Tetragonal Na2CsScF6 from first principles

Na2CsScF6 was modelled from Rb2KScF6 (I4/m) by replacing K by Cs, then replacing Rb by Na.

The geometry is from r2SCAN (VASP, 520 eV cutoff) under symmetry constraints. Single-point runs followed with the hybrid PBE0 (Quantum ESPRESSO). Values from PBEsol (Quantum ESPRESSO) and the machine-learned potential PET-MAD-S 1.6+D3(BJ) follow a separate relaxation.

Computing times, on virtual CPUs of a shared Intel Xeon server
Method | k-points | One run
r2SCAN (VASP) | 5×5×5 | not given
r2SCAN (GPAW) | 5×5×5 | 4.3 min on 8 CPUs
PBEsol (Quantum ESPRESSO) | 5×5×5 | not given
MS2 (GPAW) | 5×5×5 | 5.1 min on 8 CPUs
PBE0 (Quantum ESPRESSO) | 3×3×3 | not given
PET-MAD-S 1.6+D3(BJ) | n/a | under 1 s on 1 CPU
One run is the wall time to compute the 10-atom cell from scratch, at fixed geometry with those k-points, plus any analysis of its bands, orbitals and charges, which differs between methods.

A machine-learned potential finds that this structure, once disturbed, distorts and gains at least 156 meV per atom.

{"space_group": "I4/m (No. 87)", "abc_angstrom": [6.319, 6.319, 9.25], "angles": [90, 90, 90], "sites": [["F", "8h", 0.0773, 0.3106, 0], ["F", "4e", 0, 0, 0.2155], ["Cs", "2b", 0, 0, 0.5], ["Sc", "2a", 0, 0, 0], ["Na", "4d", 0, 0.5, 0.25]]}

Cs has 6 F at 2.63 to 2.93 Å; Na has 8 F at 2.65 to 3.18 Å; Sc has 6 F at 1.99 to 2.02 Å.

At 0 K, PET-MAD-S 1.6+D3(BJ) finds it unstable, with imaginary vibration at the zone centre (down to 144i cm⁻¹).

Method | Band gap (eV) | Formation energy (eV/atom) | Volume per atom (Å³) | Harmonic-mean electron mass (m_e)
r2SCAN | 5.76 | −3.340 | 18.47 | 0.595
PBE0 | 7.76 | n/a | n/a | n/a
PBEsol | 5.09 | −3.115 | 18.26 | 0.583
PET-MAD-S 1.6+D3(BJ) | n/a | −3.371 | 18.14 | n/a

In r2SCAN the gap is indirect; the valence edge is mainly F p; the conduction edge is mainly Na s and F s.